Relaxed structures: SnSiC2

In SnSiC2, every Sn atom was replaced by Ge or Pb. Each began in the structure of SnSiC2, and the atoms and the lattice relaxed within its symmetry.

GeSiC2 (P3m1), held on the lattice of SnSiC2, relaxed in PBEsol (VASP):
{"group": "P3m1", "cell": {"a": 3.32, "c": 10.952}, "sites": [["C", "1a", 0, 0, 0.2586], ["C", "1b", "1/3", "2/3", 0.7408], ["C", "1c", "2/3", "1/3", 0.0009], ["C", "1c", "2/3", "1/3", 0.5005], ["Ge", "1b", "1/3", "2/3", 0.9355], ["Ge", "1c", "2/3", "1/3", 0.1924], ["Si", "1a", 0, 0, 0.4405], ["Si", "1c", "2/3", "1/3", 0.6828]]}
